Relaxed structures: LuTi2Ir2

Superlattices of LuTi2Ir2 and GdTi2Ir2 were built with (001) interfaces. Each has n planes of Lu and then n of Gd, and n was varied. Indices refer to the conventional cell of the ordered crystal (I4/mmm). Each stands free: its atoms and lattice relaxed, so the two kinds of layer share one in-plane lattice. The two pure crystals are given unstrained, in the same structure.

LuTi2Ir2 (I4/mmm), relaxed in PBEsol:
{"group": "I4/mmm", "cell": {"a": 4.164, "c": 10.65}, "sites": [["Ir", "4e", 0, 0, 0.3816], ["Lu", "2a", 0, 0, 0], ["Ti", "4d", 0, 0.5, 0.25]]}

GdLuTi4Ir4 (P4/mmm), 1 + 1 superlattice, spin-polarized, relaxed in r2SCAN:
{"group": "P4/mmm", "cell": {"a": 4.214, "c": 10.75}, "sites": [["Gd", "1a", 0, 0, 0], ["Ir", "2g", 0, 0, 0.3825], ["Ir", "2h", 0.5, 0.5, 0.1207], ["Lu", "1d", 0.5, 0.5, 0.5], ["Ti", "4i", 0, 0.5, 0.2527]]}

GdLuTi4Ir4 (P4/nmm), 2 + 2 superlattice, spin-polarized, relaxed in r2SCAN:
{"group": "P4/nmm", "origin": 2, "cell": {"a": 4.214, "c": 21.493}, "sites": [["Gd", "2c", 0.25, 0.25, 0.1266], ["Ir", "2c", 0.25, 0.25, 0.3172], ["Ir", "2c", 0.25, 0.25, 0.4347], ["Ir", "2c", 0.25, 0.25, 0.8136], ["Ir", "2c", 0.25, 0.25, 0.9343], ["Lu", "2c", 0.25, 0.25, 0.6235], ["Ti", "2a", 0.25, 0.75, 0], ["Ti", "2b", 0.25, 0.75, 0.5], ["Ti", "4f", 0.25, 0.75, 0.2525]]}

GdTi2Ir2 (I4/mmm), spin-polarized, relaxed in r2SCAN:
{"group": "I4/mmm", "cell": {"a": 4.231, "c": 10.798}, "sites": [["Gd", "2a", 0, 0, 0], ["Ir", "4e", 0, 0, 0.3798], ["Ti", "4d", 0, 0.5, 0.25]]}
